Relaxed structures: CrTe

Films of CrTe with (001) faces were cut to different thicknesses. Each has the bulk's composition, and bare surfaces. The in-plane lattice was held at the bulk's, and all atoms relaxed.

CrTe (Fm-3m), spin-polarized, relaxed in PBE (Quantum ESPRESSO):
{"group": "Fm-3m", "cell": {"a": 5.734}, "sites": [["Cr", "4a", 0, 0, 0], ["Te", "4b", 0, 0, 0.5]]}

The (001) surface of CrTe (Fm-3m), 8.6 Å film, spin-polarized, relaxed in PBE (Quantum ESPRESSO):
6
Lattice="4.0542 0 0 0 4.0542 0 0 0 18.7216" pbc="T T F"
Te 0 0 6.526
Cr 2.027 2.027 6.579
Cr 0 0 9.361
Te 2.027 2.027 9.361
Cr 2.027 2.027 12.142
Te 0 0 12.195

The (001) surface of CrTe (Fm-3m), 11.4 Å film, spin-polarized, relaxed in PBE (Quantum ESPRESSO):
8
Lattice="4.0542 0 0 0 4.0542 0 0 0 21.5824" pbc="T T F"
Te 0 0 6.383
Cr 2.027 2.027 6.679
Cr 0 0 9.198
Te 2.027 2.027 9.484
Te 0 0 12.098
Cr 2.027 2.027 12.384
Cr 0 0 14.904
Te 2.027 2.027 15.199

The (001) surface of CrTe (Fm-3m), 14.3 Å film, spin-polarized, relaxed in PBE (Quantum ESPRESSO):
10
Lattice="4.0542 0 0 0 4.0542 0 0 0 24.4431" pbc="T T F"
Te 0 0 6.389
Cr 2.027 2.027 6.621
Cr 0 0 9.218
Te 2.027 2.027 9.419
Te 0 0 12.222
Cr 2.027 2.027 12.222
Te 2.027 2.027 15.024
Cr 0 0 15.225
Cr 2.027 2.027 17.822
Te 0 0 18.054

The (001) surface of CrTe (Fm-3m), 17.2 Å film, spin-polarized, relaxed in PBE (Quantum ESPRESSO):
12
Lattice="4.0542 0 0 0 4.0542 0 0 0 27.3039" pbc="T T F"
Te 0 0 6.427
Cr 2.027 2.027 6.628
Cr 0 0 9.243
Te 2.027 2.027 9.431
Te 0 0 12.156
Cr 2.027 2.027 12.274
Cr 0 0 15.03
Te 2.027 2.027 15.148
Te 0 0 17.873
Cr 2.027 2.027 18.061
Cr 0 0 20.676
Te 2.027 2.027 20.877
